Relaxed structures from a DFT study of S on N's site in GaN (P63mc)

They can include metastable forms and reference structures, such as a clean host or a free molecule. Learned potentials proposed many of the starting structures, and made any amorphous part.

A periodic cell (Ga36N35S, charge +1), relaxed in r2SCAN:
72
Lattice="9.5516 0 0 4.7758 8.2719 0 0 0 10.3689" pbc="T T T"
Ga 4.78 4.599 0.007
Ga 9.557 7.356 0.001
N 3.213 1.84 1.948
N 6.341 1.842 1.948
S 9.556 1.84 1.92
N 7.943 4.619 1.947
N 11.161 4.619 1.948
N 6.38 7.326 1.947
N 12.726 7.326 1.948
N 4.776 4.595 1.956
N 9.553 7.353 1.956
Ga 4.778 0.918 2.592
Ga 3.189 3.679 2.596
Ga 6.363 3.68 2.597
Ga 4.777 6.427 2.596
Ga 7.963 6.435 2.592
Ga 11.144 6.435 2.592
Ga 1.808 0.793 2.697
Ga 7.747 0.795 2.696
Ga 9.552 3.926 2.697
N 4.783 0.922 4.541
N 3.19 3.681 4.542
N 6.373 3.682 4.543
N 4.782 6.437 4.543
N 7.968 6.44 4.541
N 11.149 6.44 4.541
N 1.62 0.91 4.596
N 7.945 0.911 4.595
N 9.557 3.708 4.597
Ga 9.558 1.843 5.177
Ga 3.214 1.857 5.205
Ga 6.351 1.858 5.206
Ga 4.781 4.599 5.19
Ga 7.941 4.614 5.206
Ga 11.174 4.614 5.206
Ga 6.373 7.329 5.206
Ga 12.743 7.33 5.206
Ga 9.558 7.358 5.191
N 3.2 1.847 7.139
N 6.353 1.848 7.139
N 9.553 1.838 7.138
N 4.776 4.595 7.142
N 7.944 4.605 7.139
N 11.16 4.604 7.139
N 6.368 7.334 7.139
N 12.738 7.335 7.139
N 9.553 7.353 7.14
Ga 1.621 0.902 7.719
Ga 7.933 0.904 7.72
Ga 9.552 3.709 7.719
Ga 4.777 0.916 7.787
Ga 3.19 3.679 7.788
Ga 6.363 3.68 7.789
Ga 4.777 6.427 7.788
Ga 7.964 6.436 7.787
Ga 11.142 6.436 7.787
N 1.628 0.904 9.67
N 4.782 0.92 9.735
N 7.938 0.907 9.671
N 3.187 3.678 9.741
N 6.374 3.679 9.74
N 9.556 3.717 9.67
N 4.781 6.439 9.74
N 7.967 6.439 9.734
N 11.147 6.439 9.735
Ga 9.559 1.844 10.026
Ga 3.191 1.839 10.358
Ga 6.372 1.84 10.358
Ga 7.965 4.601 10.357
Ga 11.148 4.602 10.357
Ga 6.375 7.355 10.357
Ga 12.739 7.357 10.358

A periodic cell (Ga70N69S, charge +1), relaxed in r2SCAN:
140
Lattice="9.5516 5.5146 -5.1844 3.1839 11.0292 5.1844 11.1435 -2.7573 5.1844" pbc="T T T"
S 9.551 7.352 -3.26
N 7.927 4.546 -3.235
N 11.169 4.551 -3.236
Ga 6.333 3.627 -2.59
Ga 9.55 3.672 -2.584
Ga 7.715 6.294 -2.494
Ga 11.385 6.296 -2.493
N 1.626 0.9 -0.698
N 6.361 3.668 -0.638
N 9.549 3.679 -0.637
N 12.737 3.673 -0.647
N 15.915 3.673 -0.642
N 7.932 6.416 -0.597
N 11.173 6.416 -0.595
N 14.338 6.433 -0.637
N 9.552 9.224 -0.595
N 12.735 9.19 -0.63
N 11.15 11.956 -0.637
Ga 3.194 1.835 -0.008
Ga 6.37 1.831 0.003
Ga 9.546 1.834 -0.014
Ga 12.743 1.837 -0.014
Ga 4.772 4.593 0.006
Ga 7.953 4.568 0.029
Ga 11.146 4.566 0.026
Ga 14.324 4.594 -0.002
Ga 17.502 4.592 -0.011
Ga 6.341 7.36 0.029
Ga 9.553 7.353 -0.017
Ga 12.762 7.362 0.03
Ga 15.928 7.356 0.007
Ga 7.936 10.126 0.026
Ga 11.165 10.127 0.03
Ga 14.332 10.112 0.006
Ga 12.742 12.873 0.007
N 9.546 1.848 1.935
N 12.749 1.849 1.936
N 14.3 4.602 1.947
N 17.451 4.592 1.949
N 9.552 7.353 1.932
N 19.078 7.397 1.949
N 17.498 10.123 1.945
N 9.543 12.841 1.947
N 15.924 12.849 1.945
N 4.781 -0.921 1.952
N 3.241 1.838 1.952
N 6.394 1.842 1.953
N 15.913 1.835 1.955
N 1.62 4.645 1.952
N 4.774 4.594 1.957
N 7.954 4.593 1.966
N 11.133 4.59 1.964
N 6.363 7.349 1.966
N 12.738 7.356 1.968
N 15.922 7.353 1.957
N 7.949 10.104 1.964
N 11.147 10.111 1.968
N 14.324 10.108 1.957
N 12.737 12.871 1.957
Ga 11.147 0.954 2.53
Ga 4.833 0.915 2.596
Ga 7.974 0.916 2.589
Ga 14.322 0.916 2.589
Ga 3.19 3.68 2.607
Ga 6.365 3.676 2.601
Ga 9.543 3.677 2.598
Ga 12.724 3.68 2.595
Ga 15.859 3.672 2.594
Ga 4.774 6.432 2.601
Ga 7.963 6.436 2.586
Ga 11.14 6.434 2.585
Ga 14.328 6.435 2.593
Ga 17.506 6.435 2.6
Ga 6.364 9.184 2.598
Ga 9.549 9.188 2.585
Ga 12.738 9.193 2.601
Ga 15.917 9.194 2.59
Ga 19.081 9.237 2.587
Ga 7.956 11.937 2.595
Ga 11.144 11.949 2.593
Ga 14.329 11.945 2.59
Ga 17.515 11.95 2.585
Ga 15.948 14.663 2.587
Ga 20.696 6.711 2.692
N 9.518 -1.859 4.484
N 7.968 0.915 4.548
N 14.322 0.915 4.548
N 11.146 0.957 4.486
N 6.368 3.674 4.549
N 9.55 3.679 4.547
N 12.734 3.68 4.547
N 15.91 3.672 4.546
N 4.775 6.433 4.549
N 7.964 6.435 4.536
N 11.14 6.432 4.535
N 14.328 6.43 4.539
N 17.513 6.428 4.547
N 3.185 9.199 4.548
N 6.37 9.186 4.547
N 9.549 9.186 4.535
N 15.921 9.191 4.544
N 19.103 9.193 4.537
N 7.963 11.943 4.546
N 11.141 11.948 4.539
N 14.329 11.947 4.544
N 17.516 11.95 4.534
N 20.691 11.945 4.542
N 12.734 9.189 4.551
Ga 11.143 -0.92 4.842
Ga 9.552 1.847 5.175
Ga 12.738 1.848 5.176
Ga 7.957 4.602 5.179
Ga 11.141 4.601 5.182
Ga 14.323 4.601 5.188
Ga 6.372 7.346 5.179
Ga 12.732 7.344 5.167
Ga 15.914 7.349 5.171
Ga 9.553 7.353 5.179
Ga 4.784 10.105 5.175
Ga 7.964 10.104 5.182
Ga 11.135 10.111 5.167
Ga 14.325 10.108 5.176
Ga 17.514 10.117 5.17
Ga 20.693 10.108 5.183
Ga 19.1 12.865 5.184
Ga 22.279 12.861 5.174
N 11.144 4.601 7.137
N 14.344 4.616 7.137
N 12.734 7.339 7.118
N 15.925 7.343 7.12
N 9.553 7.353 7.131
N 11.13 10.116 7.118
N 14.329 10.111 7.143
N 17.527 10.116 7.12
Ga 12.707 9.175 7.711
Ga 15.951 9.177 7.714
Ga 12.76 3.729 7.78
Ga 11.14 6.438 7.774
Ga 14.332 6.448 7.773
Ga 9.553 9.186 7.774

A periodic cell (Ga36N35S, net moment 1 μB), relaxed in HSE06:
72
Lattice="9.5516 0 0 4.7758 8.2719 0 0 0 10.3689" pbc="T T T"
Ga 4.781 4.599 0.007
N 3.217 1.842 1.947
N 6.339 1.844 1.947
S 9.555 1.842 1.923
N 7.942 4.622 1.946
N 11.165 4.622 1.946
N 6.381 7.324 1.945
N 12.727 7.324 1.945
N 4.777 4.596 1.957
N 9.554 7.354 1.952
Ga 4.778 0.916 2.595
Ga 3.191 3.68 2.596
Ga 6.363 3.68 2.597
Ga 4.778 6.426 2.597
Ga 7.965 6.437 2.595
Ga 11.143 6.437 2.595
Ga 1.822 0.786 2.7
Ga 7.733 0.787 2.699
Ga 9.553 3.945 2.7
N 4.78 0.921 4.544
N 3.189 3.68 4.544
N 6.372 3.68 4.544
N 4.78 6.436 4.545
N 7.965 6.439 4.545
N 11.148 6.438 4.544
N 1.619 0.908 4.597
N 7.943 0.909 4.596
N 9.556 3.707 4.596
Ga 9.557 1.842 5.178
Ga 3.211 1.855 5.206
Ga 6.351 1.855 5.206
Ga 4.78 4.598 5.189
Ga 7.941 4.612 5.206
Ga 11.172 4.612 5.206
Ga 6.371 7.329 5.208
Ga 12.742 7.329 5.207
Ga 9.557 7.357 5.189
N 3.2 1.848 7.14
N 6.355 1.848 7.14
N 9.554 1.839 7.142
N 4.778 4.596 7.141
N 7.946 4.605 7.14
N 11.161 4.604 7.14
N 6.369 7.336 7.141
N 12.739 7.336 7.141
N 9.554 7.354 7.139
Ga 1.621 0.904 7.722
Ga 7.935 0.904 7.722
Ga 9.553 3.709 7.72
Ga 4.778 0.917 7.785
Ga 3.191 3.68 7.788
Ga 6.364 3.68 7.787
Ga 4.778 6.427 7.787
Ga 7.965 6.436 7.784
Ga 11.143 6.436 7.785
N 1.627 0.904 9.673
N 4.781 0.92 9.732
N 7.936 0.906 9.674
N 3.188 3.679 9.739
N 6.373 3.679 9.738
N 9.556 3.717 9.672
N 4.781 6.438 9.738
N 7.967 6.438 9.731
N 11.147 6.439 9.732
Ga 9.558 1.843 10.015
Ga 3.193 1.839 10.357
Ga 6.37 1.841 10.357
Ga 7.964 4.602 10.355
Ga 11.149 4.603 10.356
Ga 6.376 7.354 10.355
Ga 9.557 7.357 10.365
Ga 12.738 7.355 10.355

A periodic cell (Ga36N35S, net moment 1 μB), relaxed in DD-RSH-CAM:
72
Lattice="9.5516 0 0 4.7758 8.2719 0 0 0 10.3689" pbc="T T T"
Ga 4.781 4.599 0.007
N 3.217 1.842 1.948
N 6.338 1.844 1.947
S 9.554 1.841 1.922
N 7.942 4.623 1.946
N 11.165 4.623 1.947
N 6.381 7.324 1.946
N 12.726 7.324 1.946
N 4.777 4.596 1.958
N 9.554 7.354 1.953
Ga 4.778 0.917 2.594
Ga 3.191 3.68 2.596
Ga 6.363 3.68 2.596
Ga 4.778 6.427 2.597
Ga 7.964 6.437 2.594
Ga 11.144 6.437 2.594
Ga 1.827 0.783 2.703
Ga 7.728 0.784 2.702
Ga 9.553 3.95 2.702
N 4.78 0.921 4.545
N 3.189 3.68 4.544
N 6.372 3.68 4.545
N 4.781 6.436 4.545
N 7.965 6.439 4.546
N 11.148 6.438 4.545
N 1.62 0.908 4.599
N 7.942 0.909 4.598
N 9.556 3.708 4.599
Ga 9.557 1.842 5.178
Ga 3.212 1.856 5.207
Ga 6.35 1.855 5.206
Ga 4.78 4.598 5.188
Ga 7.94 4.612 5.207
Ga 11.173 4.612 5.207
Ga 6.371 7.329 5.208
Ga 12.742 7.329 5.207
Ga 9.557 7.356 5.189
N 3.201 1.848 7.141
N 6.355 1.848 7.14
N 9.554 1.839 7.143
N 4.778 4.596 7.141
N 7.946 4.605 7.14
N 11.161 4.605 7.141
N 6.369 7.335 7.142
N 12.738 7.336 7.142
N 9.554 7.354 7.14
Ga 1.622 0.903 7.72
Ga 7.934 0.904 7.72
Ga 9.553 3.71 7.719
Ga 4.778 0.917 7.785
Ga 3.192 3.68 7.787
Ga 6.364 3.68 7.787
Ga 4.778 6.427 7.787
Ga 7.965 6.436 7.784
Ga 11.143 6.436 7.785
N 1.628 0.904 9.671
N 4.782 0.92 9.733
N 7.935 0.906 9.672
N 3.188 3.679 9.74
N 6.373 3.679 9.739
N 9.556 3.718 9.67
N 4.781 6.438 9.739
N 7.968 6.438 9.732
N 11.147 6.439 9.732
Ga 9.558 1.843 10.003
Ga 3.193 1.839 10.356
Ga 6.37 1.84 10.356
Ga 7.964 4.602 10.355
Ga 11.149 4.603 10.355
Ga 6.376 7.354 10.354
Ga 9.557 7.357 10.365
Ga 12.738 7.355 10.355

A periodic cell (Ga36N35S, charge +1), relaxed in HSE06:
72
Lattice="9.5516 0 0 4.7758 8.2719 0 0 0 10.3689" pbc="T T T"
Ga 4.781 4.599 0.007
N 3.213 1.84 1.948
N 6.341 1.842 1.948
S 9.554 1.84 1.91
N 7.943 4.618 1.947
N 11.161 4.619 1.948
N 6.38 7.325 1.947
N 12.726 7.326 1.948
N 4.776 4.595 1.958
N 9.553 7.353 1.957
Ga 4.777 0.919 2.593
Ga 3.19 3.679 2.599
Ga 6.363 3.68 2.599
Ga 4.777 6.426 2.599
Ga 7.961 6.434 2.592
Ga 11.145 6.434 2.592
Ga 1.817 0.788 2.698
Ga 7.738 0.79 2.698
Ga 9.552 3.936 2.697
N 4.782 0.922 4.543
N 3.19 3.681 4.547
N 6.373 3.681 4.547
N 4.782 6.437 4.547
N 7.968 6.439 4.543
N 11.149 6.439 4.543
N 1.622 0.908 4.594
N 7.943 0.91 4.593
N 9.557 3.709 4.594
Ga 9.558 1.843 5.173
Ga 3.213 1.856 5.208
Ga 6.351 1.856 5.208
Ga 4.781 4.599 5.191
Ga 7.941 4.614 5.208
Ga 11.173 4.613 5.208
Ga 6.373 7.33 5.208
Ga 12.742 7.33 5.208
Ga 9.558 7.358 5.192
N 3.2 1.847 7.142
N 6.354 1.847 7.142
N 9.553 1.838 7.133
N 4.776 4.595 7.144
N 7.945 4.604 7.142
N 11.16 4.604 7.142
N 6.369 7.335 7.142
N 12.737 7.335 7.142
N 9.553 7.353 7.141
Ga 1.62 0.903 7.718
Ga 7.935 0.904 7.719
Ga 9.552 3.708 7.718
Ga 4.777 0.915 7.785
Ga 3.19 3.68 7.788
Ga 6.363 3.68 7.787
Ga 4.777 6.427 7.788
Ga 7.965 6.436 7.785
Ga 11.141 6.436 7.785
N 1.628 0.905 9.67
N 4.782 0.921 9.734
N 7.938 0.907 9.671
N 3.188 3.68 9.741
N 6.374 3.68 9.741
N 9.557 3.716 9.669
N 4.782 6.438 9.741
N 7.968 6.44 9.734
N 11.148 6.44 9.734
Ga 9.559 1.843 10.011
Ga 3.192 1.84 10.355
Ga 6.371 1.841 10.355
Ga 7.965 4.603 10.354
Ga 11.149 4.604 10.355
Ga 6.375 7.355 10.354
Ga 9.557 7.357 10.367
Ga 12.739 7.356 10.355

A periodic cell (Ga36N35S, atomic moments summing to 0.6 μB), relaxed in HSE06:
72
Lattice="9.5516 0 0 4.7758 8.2719 0 0 0 10.3689" pbc="T T T"
Ga 4.78 4.598 0.007
N 3.216 1.842 1.947
N 6.34 1.844 1.947
S 9.555 1.842 1.923
N 7.943 4.622 1.946
N 11.164 4.622 1.946
N 6.381 7.325 1.945
N 12.728 7.325 1.945
N 4.777 4.596 1.958
N 9.554 7.354 1.952
Ga 4.778 0.917 2.594
Ga 3.19 3.679 2.596
Ga 6.364 3.68 2.596
Ga 4.778 6.427 2.597
Ga 7.965 6.437 2.594
Ga 11.144 6.437 2.594
Ga 1.82 0.787 2.698
Ga 7.735 0.788 2.697
Ga 9.553 3.943 2.698
N 4.78 0.922 4.544
N 3.188 3.68 4.544
N 6.372 3.68 4.544
N 4.78 6.436 4.545
N 7.965 6.439 4.545
N 11.148 6.438 4.544
N 1.618 0.908 4.595
N 7.944 0.91 4.594
N 9.556 3.706 4.595
Ga 9.557 1.842 5.177
Ga 3.211 1.855 5.207
Ga 6.351 1.855 5.206
Ga 4.78 4.598 5.189
Ga 7.941 4.612 5.207
Ga 11.172 4.612 5.207
Ga 6.371 7.33 5.208
Ga 12.742 7.33 5.207
Ga 9.557 7.357 5.189
N 3.199 1.847 7.141
N 6.356 1.848 7.14
N 9.554 1.839 7.142
N 4.778 4.596 7.141
N 7.947 4.605 7.14
N 11.16 4.604 7.141
N 6.369 7.337 7.142
N 12.739 7.337 7.142
N 9.554 7.354 7.139
Ga 1.62 0.904 7.723
Ga 7.935 0.905 7.723
Ga 9.553 3.708 7.721
Ga 4.778 0.917 7.785
Ga 3.191 3.68 7.788
Ga 6.364 3.68 7.787
Ga 4.778 6.427 7.787
Ga 7.965 6.436 7.784
Ga 11.143 6.436 7.785
N 1.626 0.904 9.674
N 4.781 0.92 9.732
N 7.937 0.907 9.675
N 3.187 3.679 9.739
N 6.373 3.679 9.739
N 9.555 3.716 9.673
N 4.78 6.437 9.738
N 7.967 6.438 9.731
N 11.147 6.438 9.732
Ga 9.558 1.843 10.017
Ga 3.192 1.839 10.356
Ga 6.37 1.84 10.356
Ga 7.963 4.602 10.355
Ga 11.149 4.603 10.355
Ga 6.376 7.353 10.354
Ga 9.557 7.357 10.365
Ga 12.738 7.355 10.355

A periodic cell (Ga36N35S, charge +1), relaxed in DD-RSH-CAM:
72
Lattice="9.5516 0 0 4.7758 8.2719 0 0 0 10.3689" pbc="T T T"
Ga 4.782 4.6 0.007
S 9.555 1.84 1.905
N 3.212 1.839 1.952
N 6.341 1.84 1.953
N 4.775 4.594 1.959
N 7.943 4.617 1.952
N 11.159 4.618 1.952
N 6.378 7.326 1.952
N 12.725 7.327 1.953
N 9.551 7.352 1.956
Ga 4.777 0.918 2.59
Ga 3.19 3.679 2.601
Ga 6.361 3.679 2.602
Ga 4.775 6.425 2.602
Ga 7.96 6.434 2.59
Ga 11.143 6.435 2.59
Ga 1.812 0.791 2.696
Ga 7.745 0.794 2.696
Ga 9.552 3.93 2.696
N 4.784 0.921 4.539
N 3.193 3.682 4.546
N 6.372 3.683 4.546
N 4.783 6.435 4.547
N 7.97 6.441 4.539
N 11.148 6.441 4.539
N 1.622 0.91 4.596
N 7.946 0.911 4.595
N 9.558 3.709 4.596
Ga 9.559 1.844 5.18
Ga 3.216 1.857 5.199
Ga 6.35 1.858 5.199
Ga 4.782 4.6 5.194
Ga 7.94 4.616 5.199
Ga 11.175 4.615 5.199
Ga 6.375 7.327 5.199
Ga 12.743 7.328 5.199
Ga 9.559 7.358 5.19
N 3.202 1.848 7.137
N 6.348 1.848 7.137
N 9.551 1.837 7.139
N 7.939 4.606 7.137
N 11.161 4.605 7.137
N 6.367 7.328 7.137
N 12.735 7.329 7.137
N 9.551 7.352 7.143
N 4.774 4.594 7.15
Ga 1.625 0.898 7.703
Ga 7.927 0.9 7.704
Ga 9.55 3.715 7.703
Ga 4.776 0.915 7.794
Ga 3.187 3.678 7.797
Ga 6.362 3.679 7.797
Ga 4.775 6.427 7.797
Ga 7.963 6.435 7.794
Ga 11.14 6.435 7.794
N 1.631 0.905 9.662
N 4.784 0.924 9.742
N 7.938 0.907 9.663
N 3.189 3.68 9.749
N 6.377 3.68 9.748
N 9.558 3.719 9.662
N 4.783 6.441 9.748
N 7.967 6.439 9.742
N 11.151 6.44 9.742
Ga 9.56 1.845 9.994
Ga 3.191 1.84 10.361
Ga 6.376 1.841 10.361
Ga 7.968 4.601 10.361
Ga 11.149 4.602 10.361
Ga 6.376 7.359 10.361
Ga 9.559 7.358 10.366
Ga 12.741 7.36 10.361

A periodic cell (Ga36N35S, atomic moments summing to 0.7 μB), relaxed in DD-RSH-CAM:
72
Lattice="9.5516 0 0 4.7758 8.2719 0 0 0 10.3689" pbc="T T T"
Ga 4.782 4.599 0.006
S 9.556 1.842 1.91
N 3.214 1.841 1.952
N 6.341 1.842 1.952
N 4.776 4.595 1.959
N 7.942 4.62 1.95
N 11.162 4.621 1.95
N 6.379 7.326 1.951
N 12.727 7.326 1.951
N 9.553 7.353 1.951
Ga 4.778 0.916 2.592
Ga 3.191 3.68 2.6
Ga 6.361 3.68 2.601
Ga 4.776 6.424 2.603
Ga 7.963 6.436 2.592
Ga 11.142 6.437 2.592
Ga 1.818 0.788 2.697
Ga 7.739 0.79 2.697
Ga 9.552 3.941 2.697
N 4.782 0.921 4.541
N 3.191 3.681 4.545
N 6.371 3.682 4.546
N 4.782 6.434 4.547
N 7.967 6.44 4.542
N 11.148 6.44 4.541
N 1.62 0.909 4.596
N 7.945 0.91 4.595
N 9.557 3.707 4.595
Ga 9.559 1.843 5.181
Ga 3.214 1.856 5.199
Ga 6.35 1.857 5.199
Ga 4.781 4.599 5.193
Ga 7.94 4.614 5.198
Ga 11.174 4.614 5.199
Ga 6.373 7.328 5.199
Ga 12.743 7.328 5.199
Ga 9.558 7.357 5.188
N 3.201 1.848 7.138
N 6.351 1.849 7.137
N 9.552 1.839 7.144
N 7.941 4.606 7.136
N 11.161 4.605 7.137
N 6.367 7.331 7.138
N 12.737 7.332 7.138
N 9.552 7.353 7.142
N 4.775 4.595 7.15
Ga 1.624 0.899 7.706
Ga 7.928 0.901 7.707
Ga 9.551 3.715 7.705
Ga 4.776 0.916 7.792
Ga 3.188 3.678 7.798
Ga 6.363 3.678 7.797
Ga 4.776 6.427 7.798
Ga 7.963 6.435 7.792
Ga 11.141 6.435 7.792
N 1.63 0.904 9.665
N 4.783 0.923 9.739
N 7.937 0.907 9.667
N 3.187 3.679 9.748
N 6.375 3.679 9.747
N 9.557 3.718 9.664
N 4.782 6.44 9.747
N 7.967 6.438 9.737
N 11.15 6.439 9.739
Ga 9.56 1.844 9.996
Ga 3.192 1.839 10.361
Ga 6.374 1.84 10.361
Ga 7.967 4.601 10.36
Ga 11.149 4.602 10.36
Ga 6.377 7.356 10.36
Ga 9.558 7.357 10.363
Ga 12.74 7.358 10.361
